Magnetic moments of DyMnB4 (Pbam)

The starting structure is Materials Project mp-1190895.

Method
VASP relaxed the atoms and the lattice in PBE, with PBE PAW potentials (B, Mn_pv, Dy_3), a 520 eV cutoff, Gaussian smearing of 0.1 eV and 5×2×8 k-points along the computed cell's own vectors. The spins are collinear and spin–orbit coupling is left out, so no moment has an orbital part. An atom's moment is the part within a sphere round it, so the atoms' moments needn't add up to the cell's. In a test, such moments on V to Ni lay typically 0.2 to 0.4 μB from measured ordered moments. In a test, a search of spin orders like the one below ended with antiparallel spins for three in four known antiferromagnets, and with parallel ones for seven in eight ferromagnets.

Computing times, on virtual CPUs of a shared Intel Xeon server
Method | k-points | Work | Runs | Total CPU time
PBE (VASP) | 5×2×8 | 1 cell of 24 atoms, relaxed | 4 | 2 h
A total includes any relaxation, mostly from another method's geometry, and further runs for band edges, spin states, other properties or references, whose cells and meshes can differ.

The 4f electrons of Dy are frozen in the core, as in Dy³⁺, so no computed moment includes theirs. By Hund's rules the free ion has 10 μB, from spin and orbit together, and a crystal's field can lower that. The PBE formation energy is against the pure elements, each relaxed by the same method, and has no fitted corrections. In a test on known compounds, such values lay typically 0.05 eV per atom from measured enthalpies, and over 0.18 in one case of ten. It doesn't show whether the crystal is stable against other compounds.

Results
Property | Method and value
Net spin moment of the 24-atom cell, without the 4f electrons of Dy | PBE gives 3.62 μB
Formation energy | PBE gives −0.655 eV/atom
Volume | PBE gives 9.56 Å³ per atom

In PBE the state given has parallel spins, and no gap or one of under 0.1 eV. Its spins started with sizes of 4 μB on Mn. The crystal was first relaxed from a start with parallel spins, and two other patterns of signs were then tried at that geometry. The first state is the one given. The nearest other had antiparallel spins that cancel, and lay 6 meV per atom of Mn above it. So small a difference leaves the true order open. The relaxation kept the symmetry of the atoms and their starting spins. Any distortions of under 0.02 Å were then averaged out.

Structure
The crystal is orthorhombic (Pbam). Its 24-atom cell in extended XYZ format, in Å:
24
Lattice="5.9031 0 0 0 11.4193 0 0 0 3.4042" pbc="T T T"
B 4.608 2.096 1.702
B 1.296 9.323 1.702
B 1.656 3.614 1.702
B 4.247 7.806 1.702
B 5.087 0.368 1.702
B 0.816 11.051 1.702
B 2.135 5.341 1.702
B 3.768 6.078 1.702
B 5.241 5.182 1.702
B 0.662 6.237 1.702
B 2.29 0.528 1.702
B 3.613 10.891 1.702
B 5.756 3.531 1.702
B 0.147 7.888 1.702
B 2.805 2.178 1.702
B 3.098 9.241 1.702
Mn 3.702 0.955 0
Mn 2.201 10.464 0
Mn 0.751 4.754 0
Mn 5.152 6.665 0
Dy 3.695 3.992 0
Dy 2.208 7.427 0
Dy 0.744 1.717 0
Dy 5.159 9.702 0

Spin moments in μB, without the 4f electrons of Dy, in the same order of atoms:
PBE: −0.01 −0.01 −0.01 −0.01 0.00 0.00 0.00 0.00 −0.02 −0.02 −0.02 −0.02 −0.01 −0.01 −0.01 −0.01 0.97 0.97 0.97 0.97 −0.04 −0.04 −0.04 −0.04